Relaxed structures: GaAlAs2

Biaxial strain was applied to GaAlAs2 in the (001) plane. Positive strain is tensile. The atoms and the rest of the lattice relaxed, so that the only stress is the imposed one.

GaAlAs2 (P-4m2), -1.5% biaxial strain in the (001) plane, relaxed in PBEsol (VASP):
{"group": "P-4m2", "cell": {"a": 3.955, "c": 11.478}, "sites": [["Al", "2g", 0, 0.5, 0.8745], ["As", "1a", 0, 0, 0], ["As", "1d", 0, 0, 0.5], ["As", "2f", 0.5, 0.5, 0.2507], ["Ga", "2g", 0, 0.5, 0.3756]]}

GaAlAs2 (P-4m2), -3% biaxial strain in the (001) plane, relaxed in PBEsol (VASP):
{"group": "P-4m2", "cell": {"a": 3.895, "c": 11.635}, "sites": [["Al", "2g", 0, 0.5, 0.8744], ["As", "1a", 0, 0, 0], ["As", "1d", 0, 0, 0.5], ["As", "2f", 0.5, 0.5, 0.251], ["Ga", "2g", 0, 0.5, 0.3757]]}

GaAlAs2 (P-4m2), -4.5% biaxial strain in the (001) plane, relaxed in PBEsol (VASP):
{"group": "P-4m2", "cell": {"a": 3.835, "c": 11.788}, "sites": [["Al", "2g", 0, 0.5, 0.8743], ["As", "1a", 0, 0, 0], ["As", "1d", 0, 0, 0.5], ["As", "2f", 0.5, 0.5, 0.2511], ["Ga", "2g", 0, 0.5, 0.3757]]}

GaAlAs2 (P-4m2), -4.5% biaxial strain in the (001) plane, other dimensions held, relaxed in PBEsol (VASP):
{"group": "P-4m2", "cell": {"a": 3.835, "c": 11.316}, "sites": [["Al", "2g", 0, 0.5, 0.8743], ["As", "1a", 0, 0, 0], ["As", "1d", 0, 0, 0.5], ["As", "2f", 0.5, 0.5, 0.251], ["Ga", "2g", 0, 0.5, 0.3757]]}
